Relaxed structures: AlB2N3

In AlB2N3, every Al atom was replaced by Sc, Ga or In. Each began in the structure of AlB2N3, and the atoms and the lattice relaxed within its symmetry.

AlB2N3 (Cmcm), unstable to distortion according to a learned potential, relaxed in r2SCAN+rVV10 (VASP):
{"group": "Cmcm", "cell": {"a": 2.659, "b": 14.379, "c": 5.867}, "sites": [["Al", "4c", 0, 0.2863, 0.75], ["B", "4c", 0, 0.0409, 0.25], ["B", "4c", 0, 0.3914, 0.25], ["N", "4c", 0, 0.0597, 0.75], ["N", "4c", 0, 0.2913, 0.25], ["N", "4c", 0, 0.4107, 0.75]]}

ScB2N3 (Cmcm), unstable to distortion according to a learned potential, relaxed in r2SCAN+rVV10 (VASP):
{"group": "Cmcm", "cell": {"a": 2.687, "b": 15.661, "c": 5.239}, "sites": [["B", "4c", 0, 0.0314, 0.25], ["B", "4c", 0, 0.3945, 0.25], ["N", "4c", 0, 0.0619, 0.75], ["N", "4c", 0, 0.2996, 0.25], ["N", "4c", 0, 0.4251, 0.75], ["Sc", "4c", 0, 0.2948, 0.75]]}

ScB2N3 (Cmcm), unstable to distortion according to a learned potential, relaxed in rev-vdW-DF2 (VASP):
{"group": "Cmcm", "cell": {"a": 2.694, "b": 15.711, "c": 5.194}, "sites": [["B", "4c", 0, 0.032, 0.25], ["B", "4c", 0, 0.395, 0.25], ["N", "4c", 0, 0.0613, 0.75], ["N", "4c", 0, 0.3, 0.25], ["N", "4c", 0, 0.4245, 0.75], ["Sc", "4c", 0, 0.2944, 0.75]]}

GaB2N3 (Cmcm), unstable to distortion according to a learned potential, relaxed in rev-vdW-DF2 (VASP):
{"group": "Cmcm", "cell": {"a": 2.68, "b": 14.574, "c": 6.15}, "sites": [["B", "4c", 0, 0.039, 0.25], ["B", "4c", 0, 0.3912, 0.25], ["Ga", "4c", 0, 0.2883, 0.75], ["N", "4c", 0, 0.0605, 0.75], ["N", "4c", 0, 0.2932, 0.25], ["N", "4c", 0, 0.4143, 0.75]]}

InB2N3 (Cmcm), unstable to distortion according to a learned potential, relaxed in r2SCAN+rVV10 (VASP):
{"group": "Cmcm", "cell": {"a": 2.713, "b": 15.544, "c": 5.798}, "sites": [["B", "4c", 0, 0.0269, 0.25], ["B", "4c", 0, 0.3887, 0.25], ["In", "4c", 0, 0.2997, 0.75], ["N", "4c", 0, 0.0661, 0.75], ["N", "4c", 0, 0.2971, 0.25], ["N", "4c", 0, 0.4307, 0.75]]}

InB2N3 (Cmcm), unstable to distortion according to a learned potential, relaxed in rev-vdW-DF2 (VASP):
{"group": "Cmcm", "cell": {"a": 2.722, "b": 15.604, "c": 5.849}, "sites": [["B", "4c", 0, 0.0272, 0.25], ["B", "4c", 0, 0.389, 0.25], ["In", "4c", 0, 0.2995, 0.75], ["N", "4c", 0, 0.0659, 0.75], ["N", "4c", 0, 0.2975, 0.25], ["N", "4c", 0, 0.4308, 0.75]]}

GaB2N3 (Cmcm), held on the lattice of AlB2N3, relaxed in r2SCAN+rVV10 (VASP):
{"group": "Cmcm", "cell": {"a": 2.659, "b": 14.379, "c": 5.869}, "sites": [["B", "4c", 0, 0.0392, 0.25], ["B", "4c", 0, 0.3916, 0.25], ["Ga", "4c", 0, 0.2885, 0.75], ["N", "4c", 0, 0.0604, 0.75], ["N", "4c", 0, 0.2932, 0.25], ["N", "4c", 0, 0.4142, 0.75]]}

GaB2N3 (Cmcm), held on the lattice of AlB2N3, relaxed in rev-vdW-DF2 (VASP):
{"group": "Cmcm", "cell": {"a": 2.669, "b": 14.449, "c": 5.853}, "sites": [["B", "4c", 0, 0.0392, 0.25], ["B", "4c", 0, 0.3917, 0.25], ["Ga", "4c", 0, 0.2886, 0.75], ["N", "4c", 0, 0.0604, 0.75], ["N", "4c", 0, 0.2933, 0.25], ["N", "4c", 0, 0.4144, 0.75]]}
